Tetragonal AgTl5 from first principles

This crystal was derived from AgIn5 (I4/mcm) by replacing In by Cd, then replacing Cd by Tl.

PBEsol: plane-wave DFT (our DFT code), gave the structure
HSE06: hybrid DFT (our DFT code), relaxed for itself
PET-OMat-S: machine-learned potential, relaxed for itself
r2SCAN: meta-GGA DFT (our DFT code), relaxed for itself

Computing times, on virtual CPUs of a shared AMD EPYC server
Method | k-points | One run
PBEsol (our DFT code) | 6×6×6 | 68 s on 1 CPU
r2SCAN (our DFT code) | 6×6×6 | 60 s on 1 CPU
TM (VASP) | 6×6×6 | not given
HSE12s (our DFT code) | 6×6×6 | 1.7 min on 16 CPUs
HSE06 (our DFT code) | 6×6×6 | 60 s on 16 CPUs
PET-OMat-S | n/a | under 1 s on 1 CPU
One run is the wall time to compute the 12-atom cell from scratch, at fixed geometry with those k-points, plus any analysis of its bands, orbitals and charges, which differs between methods.

HSE06 tends to make a metal's bands too wide and its moments too large, so a GGA is often nearer to measurement. The density of states is a broadened average over interpolated bands, and can be 20% or more from the value at the Fermi level itself.

Formation energy (eV/atom): PBEsol gives 0.076, HSE06 gives 0.069, PET-OMat-S gives 0.048, r2SCAN gives 0.070
Volume per atom (Å³): PBEsol gives 27.38, HSE06 gives 29.17, PET-OMat-S gives 30.23, r2SCAN gives 28.79
Bulk modulus (GPa): PBEsol gives 38, PET-OMat-S gives 25, r2SCAN gives 33
Density of states within 0.4 eV of E_F (states/eV per atom): PBEsol gives 0.42, HSE06 gives 0.39, r2SCAN gives 0.42
Shear modulus (GPa): PBEsol gives 6, PET-OMat-S gives 4, r2SCAN gives 4
Debye temperature from elasticity (K): PBEsol gives 81, PET-OMat-S gives 64, r2SCAN gives 71
Highest phonon at Γ (cm⁻¹): PBEsol gives 100, HSE06 gives 93, PET-OMat-S gives 84, r2SCAN gives 93

It has no band gap in PBEsol, and the states at the Fermi level are mainly Tl p. It has none in HSE12s or HSE06 either.

At 0 K, PBEsol finds no imaginary vibration at the zone centre. In PBEsol it is unstable against its elements.

The crystal is tetragonal, I4/mcm (No. 140), with a = 7.355 Å, c = 12.146 Å. Its sites are Ag 4a (0, 0, 1/4); Tl 4c (0, 0, 0), 16l (0.347, 0.153, 0.1400).